Relaxed structures: Au3In2Sn

Films of Au3In2Sn with (010) faces were cut to different thicknesses. Each has the bulk's composition, and bare surfaces. Indices refer to the conventional cell of the ordered crystal (P21/m). The in-plane lattice was held at the bulk's, and all atoms relaxed.

The (010) surface of Au3In2Sn (P21/m), 3.8 Å film, relaxed in PBEsol:
12
Lattice="8.948 0.0981 0 -3.7342 7.495 0 0 0 14.9229" pbc="T T F"
Sn -0.447 6.916 6.003
In -0.885 1.901 6.158
In 3.804 4.434 6.574
Au -0.767 4.49 7.303
Au 1.22 0.535 7.42
Au 3.642 1.747 7.432
Au 1.572 5.846 7.491
Au 3.994 7.058 7.503
Au 5.981 3.103 7.62
In 1.41 3.159 8.349
In 6.099 5.692 8.765
Sn 5.661 0.678 8.92

The (010) surface of Au3In2Sn (P21/m), 5.8 Å film, relaxed in PBEsol:
18
Lattice="8.948 0.0981 0 -3.7342 7.495 0 0 0 16.8457" pbc="T T F"
In -0.891 1.875 6.44
In 4.018 4.044 6.542
Sn -0.716 7.309 6.62
Au 1.668 5.693 6.677
Au 4.174 6.8 6.802
Au -0.807 4.535 6.865
Sn 5.844 0.302 8.423
Au 0.91 0.825 8.423
Au 3.59 1.941 8.423
Au 6.196 3.016 8.423
In 1.318 3.527 8.423
In 6.122 5.71 8.423
Au -0.807 4.535 9.981
Au 4.174 6.8 10.044
Au 1.668 5.693 10.169
Sn -0.716 7.309 10.226
In 4.018 4.044 10.303
In -0.891 1.875 10.405

The (010) surface of Au3In2Sn (P21/m), 7.7 Å film, relaxed in PBEsol:
24
Lattice="8.948 0.0981 0 -3.7342 7.495 0 0 0 18.7686" pbc="T T F"
In 7.931 2.03 6.324
In 3.897 4.065 6.471
Sn -0.692 7.257 6.543
Au 1.633 5.679 6.84
Au 4.128 6.807 6.99
Au -0.864 4.577 7.141
Au 0.916 0.845 8.02
Au 6.012 3.075 8.098
Au 3.489 1.91 8.244
Sn 5.836 0.305 8.6
In 1.245 3.575 8.639
In 6.096 5.751 8.766
In -0.882 1.842 10.003
In 3.969 4.018 10.13
Sn -0.622 7.288 10.169
Au 1.725 5.683 10.524
Au -0.798 4.518 10.671
Au 4.297 6.748 10.749
Au 6.078 3.016 11.627
Au 1.086 0.786 11.779
Au 3.581 1.915 11.928
Sn 5.906 0.336 12.225
In 1.317 3.528 12.298
In -2.717 5.563 12.445
